Relaxed structures: SnGe

In SnGe, a fraction x of the Sn atoms was replaced by Si. Every composition used one cell of 8 atoms with 4 of these sites, and the atoms and the lattice relaxed.

SnGe (Pmma), relaxed in AM05 (VASP):
{"group": "Pmma", "cell": {"a": 4.317, "b": 4.345, "c": 6.186}, "sites": [["Ge", "2f", 0.25, 0.5, 0.3904], ["Sn", "2e", 0.25, 0, 0.1425]]}

SnGe (Pmma), relaxed in LDA (CP2K):
{"group": "Pmma", "cell": {"a": 4.235, "b": 4.258, "c": 6.047}, "sites": [["Ge", "2f", 0.25, 0.5, 0.6101], ["Sn", "2e", 0.25, 0, 0.8587]]}

Sn3SiGe4 (Fmm2), relaxed in r2SCAN (our DFT code):
{"group": "Fmm2", "cell": {"a": 8.456, "b": 8.461, "c": 11.987}, "sites": [["Ge", "8b", 0.25, 0.25, 0.179], ["Ge", "8c", 0, 0.235, 0.0649], ["Si", "4a", 0, 0, 0.9476], ["Sn", "4a", 0, 0, 0.4454], ["Sn", "8d", 0.2344, 0, 0.8095]]}

Sn3SiGe4 (Fmm2), relaxed in PBE (our DFT code):
{"group": "Fmm2", "cell": {"a": 8.569, "b": 8.57, "c": 12.137}, "sites": [["Ge", "8b", 0.25, 0.25, 0.1791], ["Ge", "8c", 0, 0.2346, 0.0647], ["Si", "4a", 0, 0, 0.9475], ["Sn", "4a", 0, 0, 0.4452], ["Sn", "8d", 0.2339, 0, 0.8098]]}

Sn3SiGe4 (Fmm2), relaxed in AM05 (VASP):
{"group": "Fmm2", "cell": {"a": 8.472, "b": 8.477, "c": 12.008}, "sites": [["Ge", "8b", 0.25, 0.25, 0.1792], ["Ge", "8c", 0, 0.2352, 0.0648], ["Si", "4a", 0, 0, 0.9475], ["Sn", "4a", 0, 0, 0.4452], ["Sn", "8d", 0.2345, 0, 0.8096]]}

Sn3SiGe4 (Fmm2), relaxed in LDA (CP2K):
{"group": "Fmm2", "cell": {"a": 8.313, "b": 8.319, "c": 11.771}, "sites": [["Ge", "8b", 0.25, 0.25, 0.1794], ["Ge", "8c", 0, 0.2358, 0.065], ["Si", "4a", 0, 0, 0.9469], ["Sn", "4a", 0, 0, 0.4448], ["Sn", "8d", 0.2356, 0, 0.8097]]}

SnSiGe2 (Pmm2), relaxed in AM05 (VASP):
{"group": "Pmm2", "cell": {"a": 4.122, "b": 4.148, "c": 5.882}, "sites": [["Ge", "1c", 0.5, 0, 0.6299], ["Ge", "1d", 0.5, 0.5, 0.3932], ["Si", "1a", 0, 0, 0.8574], ["Sn", "1b", 0, 0.5, 0.1195]]}

SnSiGe2 (Pmm2), relaxed in LDA (CP2K):
{"group": "Pmm2", "cell": {"a": 4.054, "b": 4.071, "c": 5.769}, "sites": [["Ge", "1c", 0.5, 0, 0.6292], ["Ge", "1d", 0.5, 0.5, 0.3924], ["Si", "1a", 0, 0, 0.8581], ["Sn", "1b", 0, 0.5, 0.1203]]}

SnSi3Ge4 (Fmm2), relaxed in r2SCAN (our DFT code):
{"group": "Fmm2", "cell": {"a": 8.052, "b": 8.062, "c": 11.356}, "sites": [["Ge", "8b", 0.25, 0.25, 0.4401], ["Ge", "8d", 0.2337, 0, 0.3155], ["Si", "4a", 0, 0, 0.1848], ["Si", "8c", 0, 0.2337, 0.0594], ["Sn", "4a", 0, 0, 0.6851]]}

SnSi3Ge4 (Fmm2), relaxed in PBE (our DFT code):
{"group": "Fmm2", "cell": {"a": 8.134, "b": 8.15, "c": 11.477}, "sites": [["Ge", "8b", 0.25, 0.25, 0.4405], ["Ge", "8d", 0.2332, 0, 0.3153], ["Si", "4a", 0, 0, 0.1841], ["Si", "8c", 0, 0.2333, 0.0598], ["Sn", "4a", 0, 0, 0.6848]]}

SnSi3Ge4 (Fmm2), relaxed in AM05 (VASP):
{"group": "Fmm2", "cell": {"a": 8.068, "b": 8.082, "c": 11.383}, "sites": [["Ge", "8b", 0.25, 0.25, 0.4403], ["Ge", "8d", 0.2336, 0, 0.3153], ["Si", "4a", 0, 0, 0.1842], ["Si", "8c", 0, 0.2334, 0.0597], ["Sn", "4a", 0, 0, 0.6851]]}

SnSi3Ge4 (Fmm2), relaxed in LDA (CP2K):
{"group": "Fmm2", "cell": {"a": 7.942, "b": 7.949, "c": 11.206}, "sites": [["Ge", "8b", 0.25, 0.25, 0.4398], ["Ge", "8d", 0.2346, 0, 0.3155], ["Si", "4a", 0, 0, 0.185], ["Si", "8c", 0, 0.2346, 0.0595], ["Sn", "4a", 0, 0, 0.6854]]}

SiGe (Pmma), relaxed in AM05 (VASP):
{"group": "Pmma", "cell": {"a": 3.929, "b": 3.937, "c": 5.563}, "sites": [["Ge", "2f", 0.25, 0.5, 0.6312], ["Si", "2e", 0.25, 0, 0.8809]]}

SiGe (Pmma), relaxed in LDA (CP2K):
{"group": "Pmma", "cell": {"a": 3.875, "b": 3.88, "c": 5.481}, "sites": [["Ge", "2f", 0.25, 0.5, 0.6299], ["Si", "2e", 0.25, 0, 0.8796]]}
